Trigonal CdSb2TiS6 from first principles

CdSb2TiS6 was modelled from MgBi2TiS6 (R3; itself made from BiFeO3 by substitution) by replacing Bi by Sb, then replacing Mg by Cd.

We optimised the atoms and lattice with plane-wave PBEsol in GPAW, keeping the symmetry. We then ran the hybrid HSE06 (VASP) on the result. For comparison we relaxed it with the machine-learned potential SevenNet-l3i5.

Computing times, on virtual CPUs of a shared server
Method | k-points | One run
PBEsol (GPAW) | 4×4×4 | 2.6 min on 2 CPUs
r2SCAN (GPAW) | 4×4×4 | 6.1 min on 2 CPUs
HSE06 (VASP) | 3×3×3 | not given
SevenNet-l3i5 | n/a | under 1 s on 1 CPU
One run is the wall time to compute the 10-atom cell from scratch, at fixed geometry with those k-points, plus any analysis of its bands, orbitals and charges, which differs between methods.

The HSE06 k-mesh misses a band edge, which was reached by a step of 0.15 eV along the PBEsol bands. The formation energy's elemental references include the S8 molecule. In PBEsol, the conduction edge lies off the points of symmetry and was only roughly located, which at times puts the electron mass 10% or more off. In PBEsol, the valence edge lies off the points of symmetry and was only roughly located, which at times puts the hole mass 10% or more off.

data_CdSb2TiS6
_symmetry_space_group_name_H-M 'R3'
_symmetry_Int_Tables_number 146
_cell_length_a 6.662
_cell_length_b 6.662
_cell_length_c 17.271
_cell_angle_alpha 90
_cell_angle_beta 90
_cell_angle_gamma 120
loop_
_atom_site_label
_atom_site_fract_x
_atom_site_fract_y
_atom_site_fract_z
Cd1 0 0 0.2735
S1 0.3793 0.3246 0.2179
S2 0.3904 0.0013 0.0535
Ti1 0 0 0.7884
Sb1 0 0 0.481
Sb2 0 0 0.989

Ti has 6 S at 2.37 to 2.51 Å; Cd has 6 S at 2.55 to 2.85 Å; Sb has 6 S at 2.61 to 2.82 Å.

Property | Method and value
Band gap (eV) | PBEsol gives 0.75, HSE06 gives 1.37
Formation energy (eV/atom) | PBEsol gives −0.625, SevenNet-l3i5 gives −0.585
Volume per atom (Å³) | PBEsol gives 22.13, SevenNet-l3i5 gives 23.97
Harmonic-mean electron mass (m_e) | PBEsol gives 0.568
Harmonic-mean hole mass (m_e) | PBEsol gives 0.59

In PBEsol the gap is indirect; the valence edge is mainly S p; the conduction edge is mainly Ti d.

At 0 K, SevenNet-l3i5 finds almost no stiffness against one strain.